Relaxed structures: MgPt5P

In MgPt5P, every Mg atom was replaced by Al, Zn or Cd. Each began in the structure of MgPt5P, and the atoms and the lattice relaxed within its symmetry.

MgPt5P (P4/mmm), relaxed in TM (VASP):
{"group": "P4/mmm", "cell": {"a": 3.896, "c": 6.908}, "sites": [["Mg", "1a", 0, 0, 0], ["P", "1d", 0.5, 0.5, 0.5], ["Pt", "1c", 0.5, 0.5, 0], ["Pt", "4i", 0, 0.5, 0.2924]]}

MgPt5P (P4/mmm), relaxed in r2SCAN+SOC (our DFT code):
{"group": "P4/mmm", "cell": {"a": 3.906, "c": 6.957}, "sites": [["Mg", "1a", 0, 0, 0], ["P", "1d", 0.5, 0.5, 0.5], ["Pt", "1c", 0.5, 0.5, 0], ["Pt", "4i", 0, 0.5, 0.2919]]}

MgPt5P (P4/mmm), relaxed in HSEsol (our DFT code):
{"group": "P4/mmm", "cell": {"a": 3.867, "c": 6.906}, "sites": [["Mg", "1a", 0, 0, 0], ["P", "1d", 0.5, 0.5, 0.5], ["Pt", "1c", 0.5, 0.5, 0], ["Pt", "4i", 0, 0.5, 0.2933]]}

MgPt5P (P4/mmm), relaxed in vdW-DF-C09 (SIESTA):
{"group": "P4/mmm", "cell": {"a": 3.91, "c": 6.947}, "sites": [["Mg", "1a", 0, 0, 0], ["P", "1d", 0.5, 0.5, 0.5], ["Pt", "1c", 0.5, 0.5, 0], ["Pt", "4i", 0, 0.5, 0.2908]]}

AlPt5P (P4/mmm), relaxed in TM (VASP):
{"group": "P4/mmm", "cell": {"a": 3.9, "c": 6.786}, "sites": [["Al", "1a", 0, 0, 0], ["P", "1d", 0.5, 0.5, 0.5], ["Pt", "1c", 0.5, 0.5, 0], ["Pt", "4i", 0, 0.5, 0.2877]]}

AlPt5P (P4/mmm), relaxed in r2SCAN+SOC (our DFT code):
{"group": "P4/mmm", "cell": {"a": 3.912, "c": 6.829}, "sites": [["Al", "1a", 0, 0, 0], ["P", "1d", 0.5, 0.5, 0.5], ["Pt", "1c", 0.5, 0.5, 0], ["Pt", "4i", 0, 0.5, 0.2871]]}

AlPt5P (P4/mmm), relaxed in HSE06 (our DFT code):
{"group": "P4/mmm", "cell": {"a": 3.903, "c": 6.811}, "sites": [["Al", "1a", 0, 0, 0], ["P", "1d", 0.5, 0.5, 0.5], ["Pt", "1c", 0.5, 0.5, 0], ["Pt", "4i", 0, 0.5, 0.2884]]}

AlPt5P (P4/mmm), relaxed in HSEsol (our DFT code):
{"group": "P4/mmm", "cell": {"a": 3.876, "c": 6.767}, "sites": [["Al", "1a", 0, 0, 0], ["P", "1d", 0.5, 0.5, 0.5], ["Pt", "1c", 0.5, 0.5, 0], ["Pt", "4i", 0, 0.5, 0.2884]]}

AlPt5P (P4/mmm), relaxed in vdW-DF-C09 (SIESTA):
{"group": "P4/mmm", "cell": {"a": 3.92, "c": 6.823}, "sites": [["Al", "1a", 0, 0, 0], ["P", "1d", 0.5, 0.5, 0.5], ["Pt", "1c", 0.5, 0.5, 0], ["Pt", "4i", 0, 0.5, 0.2863]]}

ZnPt5P (P4/mmm), relaxed in TM (VASP):
{"group": "P4/mmm", "cell": {"a": 3.874, "c": 6.884}, "sites": [["P", "1d", 0.5, 0.5, 0.5], ["Pt", "1c", 0.5, 0.5, 0], ["Pt", "4i", 0, 0.5, 0.2908], ["Zn", "1a", 0, 0, 0]]}

ZnPt5P (P4/mmm), relaxed in r2SCAN+SOC (our DFT code):
{"group": "P4/mmm", "cell": {"a": 3.886, "c": 6.94}, "sites": [["P", "1d", 0.5, 0.5, 0.5], ["Pt", "1c", 0.5, 0.5, 0], ["Pt", "4i", 0, 0.5, 0.2905], ["Zn", "1a", 0, 0, 0]]}

ZnPt5P (P4/mmm), relaxed in HSE06 (our DFT code):
{"group": "P4/mmm", "cell": {"a": 3.876, "c": 6.947}, "sites": [["P", "1d", 0.5, 0.5, 0.5], ["Pt", "1c", 0.5, 0.5, 0], ["Pt", "4i", 0, 0.5, 0.2926], ["Zn", "1a", 0, 0, 0]]}

ZnPt5P (P4/mmm), relaxed in HSEsol (our DFT code):
{"group": "P4/mmm", "cell": {"a": 3.848, "c": 6.885}, "sites": [["P", "1d", 0.5, 0.5, 0.5], ["Pt", "1c", 0.5, 0.5, 0], ["Pt", "4i", 0, 0.5, 0.2921], ["Zn", "1a", 0, 0, 0]]}

ZnPt5P (P4/mmm), relaxed in vdW-DF-C09 (SIESTA):
{"group": "P4/mmm", "cell": {"a": 3.888, "c": 6.921}, "sites": [["P", "1d", 0.5, 0.5, 0.5], ["Pt", "1c", 0.5, 0.5, 0], ["Pt", "4i", 0, 0.5, 0.2889], ["Zn", "1a", 0, 0, 0]]}

CdPt5P (P4/mmm), relaxed in TM (VASP):
{"group": "P4/mmm", "cell": {"a": 3.925, "c": 7.032}, "sites": [["Cd", "1a", 0, 0, 0], ["P", "1d", 0.5, 0.5, 0.5], ["Pt", "1c", 0.5, 0.5, 0], ["Pt", "4i", 0, 0.5, 0.2987]]}

CdPt5P (P4/mmm), relaxed in r2SCAN+SOC (our DFT code):
{"group": "P4/mmm", "cell": {"a": 3.934, "c": 7.092}, "sites": [["Cd", "1a", 0, 0, 0], ["P", "1d", 0.5, 0.5, 0.5], ["Pt", "1c", 0.5, 0.5, 0], ["Pt", "4i", 0, 0.5, 0.2986]]}

CdPt5P (P4/mmm), relaxed in HSEsol (our DFT code):
{"group": "P4/mmm", "cell": {"a": 3.892, "c": 7.036}, "sites": [["Cd", "1a", 0, 0, 0], ["P", "1d", 0.5, 0.5, 0.5], ["Pt", "1c", 0.5, 0.5, 0], ["Pt", "4i", 0, 0.5, 0.2996]]}

CdPt5P (P4/mmm), relaxed in vdW-DF-C09 (SIESTA):
{"group": "P4/mmm", "cell": {"a": 3.936, "c": 7.063}, "sites": [["Cd", "1a", 0, 0, 0], ["P", "1d", 0.5, 0.5, 0.5], ["Pt", "1c", 0.5, 0.5, 0], ["Pt", "4i", 0, 0.5, 0.2969]]}

CdPt5P (P4/mmm), held on the lattice of MgPt5P, relaxed in r2SCAN (our DFT code):
{"group": "P4/mmm", "cell": {"a": 3.908, "c": 6.963}, "sites": [["Cd", "1a", 0, 0, 0], ["P", "1d", 0.5, 0.5, 0.5], ["Pt", "1c", 0.5, 0.5, 0], ["Pt", "4i", 0, 0.5, 0.298]]}

CdPt5P (P4/mmm), held on the lattice of MgPt5P, relaxed in PBEsol (our DFT code):
{"group": "P4/mmm", "cell": {"a": 3.896, "c": 6.916}, "sites": [["Cd", "1a", 0, 0, 0], ["P", "1d", 0.5, 0.5, 0.5], ["Pt", "1c", 0.5, 0.5, 0], ["Pt", "4i", 0, 0.5, 0.2975]]}

CdPt5P (P4/mmm), held on the lattice of MgPt5P, relaxed in TM (VASP):
{"group": "P4/mmm", "cell": {"a": 3.896, "c": 6.908}, "sites": [["Cd", "1a", 0, 0, 0], ["P", "1d", 0.5, 0.5, 0.5], ["Pt", "1c", 0.5, 0.5, 0], ["Pt", "4i", 0, 0.5, 0.2979]]}

CdPt5P (P4/mmm), held on the lattice of MgPt5P, relaxed in r2SCAN+SOC (our DFT code):
{"group": "P4/mmm", "cell": {"a": 3.906, "c": 6.957}, "sites": [["Cd", "1a", 0, 0, 0], ["P", "1d", 0.5, 0.5, 0.5], ["Pt", "1c", 0.5, 0.5, 0], ["Pt", "4i", 0, 0.5, 0.2978]]}

CdPt5P (P4/mmm), held on the lattice of MgPt5P, relaxed in HSE06 (our DFT code):
{"group": "P4/mmm", "cell": {"a": 3.893, "c": 6.963}, "sites": [["Cd", "1a", 0, 0, 0], ["P", "1d", 0.5, 0.5, 0.5], ["Pt", "1c", 0.5, 0.5, 0], ["Pt", "4i", 0, 0.5, 0.2991]]}

CdPt5P (P4/mmm), held on the lattice of MgPt5P, relaxed in HSEsol (our DFT code):
{"group": "P4/mmm", "cell": {"a": 3.867, "c": 6.906}, "sites": [["Cd", "1a", 0, 0, 0], ["P", "1d", 0.5, 0.5, 0.5], ["Pt", "1c", 0.5, 0.5, 0], ["Pt", "4i", 0, 0.5, 0.2986]]}

CdPt5P (P4/mmm), held on the lattice of MgPt5P, relaxed in vdW-DF-C09 (SIESTA):
{"group": "P4/mmm", "cell": {"a": 3.91, "c": 6.947}, "sites": [["Cd", "1a", 0, 0, 0], ["P", "1d", 0.5, 0.5, 0.5], ["Pt", "1c", 0.5, 0.5, 0], ["Pt", "4i", 0, 0.5, 0.2965]]}
